Relaxed structures: PbSn4SeTe4

Biaxial strain was applied to PbSn4SeTe4 in the (100) plane. Positive strain is tensile. The atoms and the rest of the lattice relaxed, so that the only stress is the imposed one.

PbSn4SeTe4 (I4mm), relaxed in r2SCAN (our DFT code):
{"group": "I4mm", "cell": {"a": 4.494, "c": 32.046}, "sites": [["Pb", "2a", 0, 0, 0.0038], ["Se", "2a", 0, 0, 0.296], ["Sn", "2a", 0, 0, 0.2082], ["Sn", "2a", 0, 0, 0.3998], ["Sn", "2a", 0, 0, 0.6042], ["Sn", "2a", 0, 0, 0.8011], ["Te", "2a", 0, 0, 0.1004], ["Te", "2a", 0, 0, 0.4936], ["Te", "2a", 0, 0, 0.6979], ["Te", "2a", 0, 0, 0.8949]]}

PbSn4SeTe4 (I4mm), relaxed in PBEsol (our DFT code):
{"group": "I4mm", "cell": {"a": 4.432, "c": 31.243}, "sites": [["Pb", "2a", 0, 0, 0.0016], ["Se", "2a", 0, 0, 0.2999], ["Sn", "2a", 0, 0, 0.2055], ["Sn", "2a", 0, 0, 0.3957], ["Sn", "2a", 0, 0, 0.5997], ["Sn", "2a", 0, 0, 0.7997], ["Te", "2a", 0, 0, 0.1033], ["Te", "2a", 0, 0, 0.4973], ["Te", "2a", 0, 0, 0.6993], ["Te", "2a", 0, 0, 0.898]]}

PbSn4SeTe4 (I4mm), relaxed in N12 (VASP):
{"group": "I4mm", "cell": {"a": 4.456, "c": 31.916}, "sites": [["Pb", "2a", 0, 0, 0.0044], ["Se", "2a", 0, 0, 0.2961], ["Sn", "2a", 0, 0, 0.2088], ["Sn", "2a", 0, 0, 0.3997], ["Sn", "2a", 0, 0, 0.6044], ["Sn", "2a", 0, 0, 0.8013], ["Te", "2a", 0, 0, 0.1005], ["Te", "2a", 0, 0, 0.4929], ["Te", "2a", 0, 0, 0.6975], ["Te", "2a", 0, 0, 0.8944]]}

PbSn4SeTe4 (I4mm), relaxed in r2SCANh (our DFT code):
{"group": "I4mm", "cell": {"a": 4.487, "c": 32.088}, "sites": [["Pb", "2a", 0, 0, 0.0042], ["Se", "2a", 0, 0, 0.2955], ["Sn", "2a", 0, 0, 0.2085], ["Sn", "2a", 0, 0, 0.4002], ["Sn", "2a", 0, 0, 0.6048], ["Sn", "2a", 0, 0, 0.8013], ["Te", "2a", 0, 0, 0.1002], ["Te", "2a", 0, 0, 0.4931], ["Te", "2a", 0, 0, 0.6977], ["Te", "2a", 0, 0, 0.8945]]}

PbSn4SeTe4 (I4mm), relaxed in HSE06 (our DFT code):
{"group": "I4mm", "cell": {"a": 4.482, "c": 31.91}, "sites": [["Pb", "2a", 0, 0, 0.0036], ["Se", "2a", 0, 0, 0.2964], ["Sn", "2a", 0, 0, 0.2078], ["Sn", "2a", 0, 0, 0.3995], ["Sn", "2a", 0, 0, 0.6039], ["Sn", "2a", 0, 0, 0.801], ["Te", "2a", 0, 0, 0.1007], ["Te", "2a", 0, 0, 0.4939], ["Te", "2a", 0, 0, 0.6978], ["Te", "2a", 0, 0, 0.8952]]}

PbSn4SeTe4 (I4mm), relaxed in LDA (CP2K):
{"group": "I4mm", "cell": {"a": 4.397, "c": 31.062}, "sites": [["Pb", "2a", 0, 0, 0.0025], ["Se", "2a", 0, 0, 0.2985], ["Sn", "2a", 0, 0, 0.2068], ["Sn", "2a", 0, 0, 0.3977], ["Sn", "2a", 0, 0, 0.6009], ["Sn", "2a", 0, 0, 0.8005], ["Te", "2a", 0, 0, 0.1014], ["Te", "2a", 0, 0, 0.4961], ["Te", "2a", 0, 0, 0.6984], ["Te", "2a", 0, 0, 0.8971]]}

PbSn4SeTe4 (I4mm), +1% biaxial strain in the (100) plane, relaxed in r2SCAN (our DFT code):
{"group": "Imm2", "cell": {"a": 4.468, "b": 4.539, "c": 32.383}, "sites": [["Pb", "2a", 0, 0, 0.0043], ["Se", "2a", 0, 0, 0.2954], ["Sn", "2a", 0, 0, 0.2088], ["Sn", "2a", 0, 0, 0.4004], ["Sn", "2a", 0, 0, 0.6054], ["Sn", "2a", 0, 0, 0.8014], ["Te", "2a", 0, 0, 0.0998], ["Te", "2a", 0, 0, 0.4928], ["Te", "2a", 0, 0, 0.6977], ["Te", "2a", 0, 0, 0.8941]]}

PbSn4SeTe4 (I4mm), +1% biaxial strain in the (100) plane, relaxed in PBEsol (our DFT code):
{"group": "Imm2", "cell": {"a": 4.403, "b": 4.476, "c": 31.555}, "sites": [["Pb", "2a", 0, 0, 0.0025], ["Se", "2a", 0, 0, 0.2987], ["Sn", "2a", 0, 0, 0.2066], ["Sn", "2a", 0, 0, 0.3971], ["Sn", "2a", 0, 0, 0.601], ["Sn", "2a", 0, 0, 0.8002], ["Te", "2a", 0, 0, 0.1024], ["Te", "2a", 0, 0, 0.4959], ["Te", "2a", 0, 0, 0.6986], ["Te", "2a", 0, 0, 0.897]]}

PbSn4SeTe4 (I4mm), +1% biaxial strain in the (100) plane, relaxed in N12 (VASP):
{"group": "Imm2", "cell": {"a": 4.425, "b": 4.501, "c": 32.281}, "sites": [["Pb", "2b", 0, 0.5, 0.0049], ["Se", "2b", 0, 0.5, 0.2954], ["Sn", "2b", 0, 0.5, 0.2095], ["Sn", "2b", 0, 0.5, 0.4001], ["Sn", "2b", 0, 0.5, 0.6059], ["Sn", "2b", 0, 0.5, 0.8015], ["Te", "2b", 0, 0.5, 0.0997], ["Te", "2b", 0, 0.5, 0.4919], ["Te", "2b", 0, 0.5, 0.6976], ["Te", "2b", 0, 0.5, 0.8935]]}

PbSn4SeTe4 (I4mm), +1% biaxial strain in the (100) plane, relaxed in r2SCANh (our DFT code):
{"group": "Imm2", "cell": {"a": 4.46, "b": 4.532, "c": 32.386}, "sites": [["Pb", "2b", 0, 0.5, 0.0047], ["Se", "2b", 0, 0.5, 0.295], ["Sn", "2b", 0, 0.5, 0.2089], ["Sn", "2b", 0, 0.5, 0.4005], ["Sn", "2b", 0, 0.5, 0.6057], ["Sn", "2b", 0, 0.5, 0.8016], ["Te", "2b", 0, 0.5, 0.0998], ["Te", "2b", 0, 0.5, 0.4924], ["Te", "2b", 0, 0.5, 0.6976], ["Te", "2b", 0, 0.5, 0.8938]]}

PbSn4SeTe4 (I4mm), +1% biaxial strain in the (100) plane, relaxed in HSE06 (our DFT code):
{"group": "Imm2", "cell": {"a": 4.454, "b": 4.529, "c": 32.25}, "sites": [["Pb", "2a", 0, 0, 0.0042], ["Se", "2a", 0, 0, 0.2956], ["Sn", "2a", 0, 0, 0.2084], ["Sn", "2a", 0, 0, 0.4], ["Sn", "2a", 0, 0, 0.605], ["Sn", "2a", 0, 0, 0.8013], ["Te", "2a", 0, 0, 0.1002], ["Te", "2a", 0, 0, 0.4931], ["Te", "2a", 0, 0, 0.6977], ["Te", "2a", 0, 0, 0.8945]]}

PbSn4SeTe4 (I4mm), +1% biaxial strain in the (100) plane, relaxed in LDA (CP2K):
{"group": "Imm2", "cell": {"a": 4.372, "b": 4.441, "c": 31.362}, "sites": [["Pb", "2a", 0, 0, 0.0031], ["Se", "2a", 0, 0, 0.2976], ["Sn", "2a", 0, 0, 0.2076], ["Sn", "2a", 0, 0, 0.3988], ["Sn", "2a", 0, 0, 0.6021], ["Sn", "2a", 0, 0, 0.8009], ["Te", "2a", 0, 0, 0.1005], ["Te", "2a", 0, 0, 0.4952], ["Te", "2a", 0, 0, 0.698], ["Te", "2a", 0, 0, 0.8962]]}

PbSn4SeTe4 (I4mm), +2% biaxial strain in the (100) plane, relaxed in r2SCAN (our DFT code):
{"group": "Imm2", "cell": {"a": 4.437, "b": 4.584, "c": 32.704}, "sites": [["Pb", "2b", 0, 0.5, 0.0049], ["Se", "2b", 0, 0.5, 0.2948], ["Sn", "2b", 0, 0.5, 0.2095], ["Sn", "2b", 0, 0.5, 0.4007], ["Sn", "2b", 0, 0.5, 0.6063], ["Sn", "2b", 0, 0.5, 0.8016], ["Te", "2b", 0, 0.5, 0.0994], ["Te", "2b", 0, 0.5, 0.4919], ["Te", "2b", 0, 0.5, 0.6976], ["Te", "2b", 0, 0.5, 0.8933]]}

PbSn4SeTe4 (I4mm), +2% biaxial strain in the (100) plane, relaxed in PBEsol (our DFT code):
{"group": "Imm2", "cell": {"a": 4.375, "b": 4.521, "c": 31.867}, "sites": [["Pb", "2b", 0, 0.5, 0.0033], ["Se", "2b", 0, 0.5, 0.2976], ["Sn", "2b", 0, 0.5, 0.2076], ["Sn", "2b", 0, 0.5, 0.3984], ["Sn", "2b", 0, 0.5, 0.6025], ["Sn", "2b", 0, 0.5, 0.8006], ["Te", "2b", 0, 0.5, 0.1014], ["Te", "2b", 0, 0.5, 0.4946], ["Te", "2b", 0, 0.5, 0.6981], ["Te", "2b", 0, 0.5, 0.8959]]}

PbSn4SeTe4 (I4mm), +2% biaxial strain in the (100) plane, relaxed in N12 (VASP):
{"group": "Imm2", "cell": {"a": 4.394, "b": 4.546, "c": 32.6}, "sites": [["Pb", "2a", 0, 0, 0.0055], ["Se", "2a", 0, 0, 0.2949], ["Sn", "2a", 0, 0, 0.21], ["Sn", "2a", 0, 0, 0.4005], ["Sn", "2a", 0, 0, 0.6068], ["Sn", "2a", 0, 0, 0.8017], ["Te", "2a", 0, 0, 0.0993], ["Te", "2a", 0, 0, 0.4912], ["Te", "2a", 0, 0, 0.6974], ["Te", "2a", 0, 0, 0.8927]]}

PbSn4SeTe4 (I4mm), +2% biaxial strain in the (100) plane, relaxed in r2SCANh (our DFT code):
{"group": "Imm2", "cell": {"a": 4.433, "b": 4.577, "c": 32.707}, "sites": [["Pb", "2b", 0, 0.5, 0.0052], ["Se", "2b", 0, 0.5, 0.2945], ["Sn", "2b", 0, 0.5, 0.2096], ["Sn", "2b", 0, 0.5, 0.4009], ["Sn", "2b", 0, 0.5, 0.6067], ["Sn", "2b", 0, 0.5, 0.8016], ["Te", "2b", 0, 0.5, 0.0994], ["Te", "2b", 0, 0.5, 0.4916], ["Te", "2b", 0, 0.5, 0.6976], ["Te", "2b", 0, 0.5, 0.893]]}

PbSn4SeTe4 (I4mm), +2% biaxial strain in the (100) plane, relaxed in HSE06 (our DFT code):
{"group": "Imm2", "cell": {"a": 4.428, "b": 4.573, "c": 32.57}, "sites": [["Pb", "2b", 0, 0.5, 0.0048], ["Se", "2b", 0, 0.5, 0.2951], ["Sn", "2b", 0, 0.5, 0.209], ["Sn", "2b", 0, 0.5, 0.4004], ["Sn", "2b", 0, 0.5, 0.6058], ["Sn", "2b", 0, 0.5, 0.8014], ["Te", "2b", 0, 0.5, 0.0999], ["Te", "2b", 0, 0.5, 0.4922], ["Te", "2b", 0, 0.5, 0.6978], ["Te", "2b", 0, 0.5, 0.8937]]}

PbSn4SeTe4 (I4mm), +2% biaxial strain in the (100) plane, relaxed in LDA (CP2K):
{"group": "Imm2", "cell": {"a": 4.344, "b": 4.485, "c": 31.672}, "sites": [["Pb", "2a", 0, 0, 0.0036], ["Se", "2a", 0, 0, 0.2969], ["Sn", "2a", 0, 0, 0.2083], ["Sn", "2a", 0, 0, 0.3995], ["Sn", "2a", 0, 0, 0.6032], ["Sn", "2a", 0, 0, 0.8012], ["Te", "2a", 0, 0, 0.0998], ["Te", "2a", 0, 0, 0.4944], ["Te", "2a", 0, 0, 0.6978], ["Te", "2a", 0, 0, 0.8953]]}

PbSn4SeTe4 (I4mm), +3% biaxial strain in the (100) plane, relaxed in r2SCAN (our DFT code):
{"group": "Imm2", "cell": {"a": 4.409, "b": 4.629, "c": 33.024}, "sites": [["Pb", "2a", 0, 0, 0.0055], ["Se", "2a", 0, 0, 0.2944], ["Sn", "2a", 0, 0, 0.21], ["Sn", "2a", 0, 0, 0.4009], ["Sn", "2a", 0, 0, 0.6071], ["Sn", "2a", 0, 0, 0.8019], ["Te", "2a", 0, 0, 0.099], ["Te", "2a", 0, 0, 0.4911], ["Te", "2a", 0, 0, 0.6975], ["Te", "2a", 0, 0, 0.8926]]}

PbSn4SeTe4 (I4mm), +3% biaxial strain in the (100) plane, relaxed in PBEsol (our DFT code):
{"group": "Imm2", "cell": {"a": 4.346, "b": 4.565, "c": 32.18}, "sites": [["Pb", "2a", 0, 0, 0.004], ["Se", "2a", 0, 0, 0.2967], ["Sn", "2a", 0, 0, 0.2084], ["Sn", "2a", 0, 0, 0.3991], ["Sn", "2a", 0, 0, 0.6039], ["Sn", "2a", 0, 0, 0.8009], ["Te", "2a", 0, 0, 0.1007], ["Te", "2a", 0, 0, 0.4934], ["Te", "2a", 0, 0, 0.698], ["Te", "2a", 0, 0, 0.8949]]}

PbSn4SeTe4 (I4mm), +3% biaxial strain in the (100) plane, relaxed in N12 (VASP):
{"group": "Imm2", "cell": {"a": 4.363, "b": 4.59, "c": 32.92}, "sites": [["Pb", "2a", 0, 0, 0.006], ["Se", "2a", 0, 0, 0.2944], ["Sn", "2a", 0, 0, 0.2105], ["Sn", "2a", 0, 0, 0.4008], ["Sn", "2a", 0, 0, 0.6077], ["Sn", "2a", 0, 0, 0.8019], ["Te", "2a", 0, 0, 0.0989], ["Te", "2a", 0, 0, 0.4905], ["Te", "2a", 0, 0, 0.6974], ["Te", "2a", 0, 0, 0.892]]}

PbSn4SeTe4 (I4mm), +3% biaxial strain in the (100) plane, relaxed in r2SCANh (our DFT code):
{"group": "Imm2", "cell": {"a": 4.405, "b": 4.622, "c": 33.028}, "sites": [["Pb", "2b", 0, 0.5, 0.0058], ["Se", "2b", 0, 0.5, 0.2941], ["Sn", "2b", 0, 0.5, 0.2101], ["Sn", "2b", 0, 0.5, 0.401], ["Sn", "2b", 0, 0.5, 0.6075], ["Sn", "2b", 0, 0.5, 0.8019], ["Te", "2b", 0, 0.5, 0.099], ["Te", "2b", 0, 0.5, 0.4909], ["Te", "2b", 0, 0.5, 0.6976], ["Te", "2b", 0, 0.5, 0.8922]]}

PbSn4SeTe4 (I4mm), +3% biaxial strain in the (100) plane, relaxed in HSE06 (our DFT code):
{"group": "Imm2", "cell": {"a": 4.401, "b": 4.618, "c": 32.889}, "sites": [["Pb", "2a", 0, 0, 0.0053], ["Se", "2a", 0, 0, 0.2945], ["Sn", "2a", 0, 0, 0.2096], ["Sn", "2a", 0, 0, 0.4006], ["Sn", "2a", 0, 0, 0.6069], ["Sn", "2a", 0, 0, 0.8016], ["Te", "2a", 0, 0, 0.0995], ["Te", "2a", 0, 0, 0.4915], ["Te", "2a", 0, 0, 0.6977], ["Te", "2a", 0, 0, 0.8928]]}

PbSn4SeTe4 (I4mm), +3% biaxial strain in the (100) plane, relaxed in LDA (CP2K):
{"group": "Imm2", "cell": {"a": 4.317, "b": 4.529, "c": 31.983}, "sites": [["Pb", "2a", 0, 0, 0.0041], ["Se", "2a", 0, 0, 0.2962], ["Sn", "2a", 0, 0, 0.209], ["Sn", "2a", 0, 0, 0.4003], ["Sn", "2a", 0, 0, 0.6042], ["Sn", "2a", 0, 0, 0.8014], ["Te", "2a", 0, 0, 0.0991], ["Te", "2a", 0, 0, 0.4936], ["Te", "2a", 0, 0, 0.6975], ["Te", "2a", 0, 0, 0.8945]]}

PbSn4SeTe4 (I4mm), +3% biaxial strain in the (100) plane, other dimensions held, relaxed in r2SCAN (our DFT code):
{"group": "Imm2", "cell": {"a": 4.494, "b": 4.629, "c": 33.024}, "sites": [["Pb", "2b", 0, 0.5, 0.0053], ["Se", "2b", 0, 0.5, 0.2942], ["Sn", "2b", 0, 0.5, 0.21], ["Sn", "2b", 0, 0.5, 0.4011], ["Sn", "2b", 0, 0.5, 0.6073], ["Sn", "2b", 0, 0.5, 0.8019], ["Te", "2b", 0, 0.5, 0.0987], ["Te", "2b", 0, 0.5, 0.4913], ["Te", "2b", 0, 0.5, 0.6976], ["Te", "2b", 0, 0.5, 0.8925]]}

PbSn4SeTe4 (I4mm), +3% biaxial strain in the (100) plane, other dimensions held, relaxed in PBEsol (our DFT code):
{"group": "Imm2", "cell": {"a": 4.432, "b": 4.565, "c": 32.18}, "sites": [["Pb", "2b", 0, 0.5, 0.0037], ["Se", "2b", 0, 0.5, 0.2965], ["Sn", "2b", 0, 0.5, 0.2083], ["Sn", "2b", 0, 0.5, 0.3994], ["Sn", "2b", 0, 0.5, 0.604], ["Sn", "2b", 0, 0.5, 0.8009], ["Te", "2b", 0, 0.5, 0.1004], ["Te", "2b", 0, 0.5, 0.4937], ["Te", "2b", 0, 0.5, 0.6981], ["Te", "2b", 0, 0.5, 0.8949]]}

PbSn4SeTe4 (I4mm), +3% biaxial strain in the (100) plane, other dimensions held, relaxed in N12 (VASP):
{"group": "Imm2", "cell": {"a": 4.457, "b": 4.59, "c": 32.92}, "sites": [["Pb", "2b", 0, 0.5, 0.0057], ["Se", "2b", 0, 0.5, 0.2942], ["Sn", "2b", 0, 0.5, 0.2105], ["Sn", "2b", 0, 0.5, 0.4011], ["Sn", "2b", 0, 0.5, 0.6076], ["Sn", "2b", 0, 0.5, 0.802], ["Te", "2b", 0, 0.5, 0.0986], ["Te", "2b", 0, 0.5, 0.4907], ["Te", "2b", 0, 0.5, 0.6974], ["Te", "2b", 0, 0.5, 0.892]]}

PbSn4SeTe4 (I4mm), +3% biaxial strain in the (100) plane, other dimensions held, relaxed in r2SCANh (our DFT code):
{"group": "Imm2", "cell": {"a": 4.487, "b": 4.622, "c": 33.028}, "sites": [["Pb", "2b", 0, 0.5, 0.0055], ["Se", "2b", 0, 0.5, 0.2939], ["Sn", "2b", 0, 0.5, 0.2101], ["Sn", "2b", 0, 0.5, 0.4013], ["Sn", "2b", 0, 0.5, 0.6075], ["Sn", "2b", 0, 0.5, 0.802], ["Te", "2b", 0, 0.5, 0.0987], ["Te", "2b", 0, 0.5, 0.4911], ["Te", "2b", 0, 0.5, 0.6975], ["Te", "2b", 0, 0.5, 0.8923]]}

PbSn4SeTe4 (I4mm), +3% biaxial strain in the (100) plane, other dimensions held, relaxed in HSE06 (our DFT code):
{"group": "Imm2", "cell": {"a": 4.484, "b": 4.618, "c": 32.889}, "sites": [["Pb", "2b", 0, 0.5, 0.0052], ["Se", "2b", 0, 0.5, 0.2943], ["Sn", "2b", 0, 0.5, 0.2096], ["Sn", "2b", 0, 0.5, 0.4009], ["Sn", "2b", 0, 0.5, 0.6069], ["Sn", "2b", 0, 0.5, 0.8017], ["Te", "2b", 0, 0.5, 0.0991], ["Te", "2b", 0, 0.5, 0.4918], ["Te", "2b", 0, 0.5, 0.6977], ["Te", "2b", 0, 0.5, 0.8929]]}

PbSn4SeTe4 (I4mm), +3% biaxial strain in the (100) plane, other dimensions held, relaxed in LDA (CP2K):
{"group": "Imm2", "cell": {"a": 4.397, "b": 4.529, "c": 31.983}, "sites": [["Pb", "2a", 0, 0, 0.004], ["Se", "2a", 0, 0, 0.2961], ["Sn", "2a", 0, 0, 0.2089], ["Sn", "2a", 0, 0, 0.4004], ["Sn", "2a", 0, 0, 0.6042], ["Sn", "2a", 0, 0, 0.8015], ["Te", "2a", 0, 0, 0.099], ["Te", "2a", 0, 0, 0.4938], ["Te", "2a", 0, 0, 0.6975], ["Te", "2a", 0, 0, 0.8945]]}
